Relaxed structures: Sn2SeTe

In Sn2SeTe, every Sn atom was replaced by Cd or Pb. Each began in the structure of Sn2SeTe, and the atoms and the lattice relaxed within its symmetry.

Sn2SeTe (Pmn21), relaxed in vdW-DF-cx (SIESTA):
{"group": "Pmn2_1", "cell": {"a": 4.35, "b": 11.874, "c": 4.583}, "sites": [["Se", "2a", 0, 0.8939, 0.491], ["Sn", "2a", 0, 0.126, 0.3984], ["Sn", "2a", 0, 0.644, 0.0823], ["Te", "2a", 0, 0.3911, 0.0282]]}

Cd2SeTe (P4/nmm), relaxed in r2SCAN+rVV10 (VASP):
{"group": "P4/nmm", "origin": 2, "cell": {"a": 4.149, "c": 11.787}, "sites": [["Cd", "2c", 0.25, 0.25, 0.3577], ["Cd", "2c", 0.25, 0.25, 0.8837], ["Se", "2c", 0.25, 0.25, 0.118], ["Te", "2c", 0.25, 0.25, 0.6296]]}

Cd2SeTe (P4/nmm), relaxed in vdW-DF-cx (SIESTA):
{"group": "P4/nmm", "origin": 2, "cell": {"a": 4.153, "c": 11.742}, "sites": [["Cd", "2c", 0.25, 0.25, 0.1163], ["Cd", "2c", 0.25, 0.25, 0.6382], ["Se", "2c", 0.25, 0.25, 0.88], ["Te", "2c", 0.25, 0.25, 0.3714]]}

Pb2SeTe (Pmn21), relaxed in vdW-DF-cx (SIESTA):
{"group": "Pmn2_1", "cell": {"a": 4.494, "b": 12.66, "c": 4.496}, "sites": [["Pb", "2a", 0, 0.1194, 0.2416], ["Pb", "2a", 0, 0.6343, 0.2498], ["Se", "2a", 0, 0.877, 0.2561], ["Te", "2a", 0, 0.3757, 0.2525]]}

Pb2SeTe (Pmn21), held on the lattice of Sn2SeTe, relaxed in r2SCAN+rVV10 (VASP):
{"group": "Pmn2_1", "cell": {"a": 4.271, "b": 11.889, "c": 4.731}, "sites": [["Pb", "2a", 0, 0.1182, 0.1987], ["Pb", "2a", 0, 0.6326, 0.2561], ["Se", "2a", 0, 0.8765, 0.2693], ["Te", "2a", 0, 0.3741, 0.2759]]}

Pb2SeTe (Pmn21), held on the lattice of Sn2SeTe, relaxed in rev-vdW-DF2 (VASP):
{"group": "Pmn2_1", "cell": {"a": 4.337, "b": 11.959, "c": 4.617}, "sites": [["Pb", "2a", 0, 0.1186, 0.2108], ["Pb", "2a", 0, 0.6331, 0.261], ["Se", "2a", 0, 0.8766, 0.2573], ["Te", "2a", 0, 0.3749, 0.2708]]}

Pb2SeTe (Pmn21), held on the lattice of Sn2SeTe, relaxed in vdW-DF-cx (SIESTA):
{"group": "Pmn2_1", "cell": {"a": 4.355, "b": 11.939, "c": 4.577}, "sites": [["Pb", "2a", 0, 0.1192, 0.2351], ["Pb", "2a", 0, 0.6333, 0.2532], ["Se", "2a", 0, 0.8765, 0.2542], ["Te", "2a", 0, 0.3756, 0.2575]]}
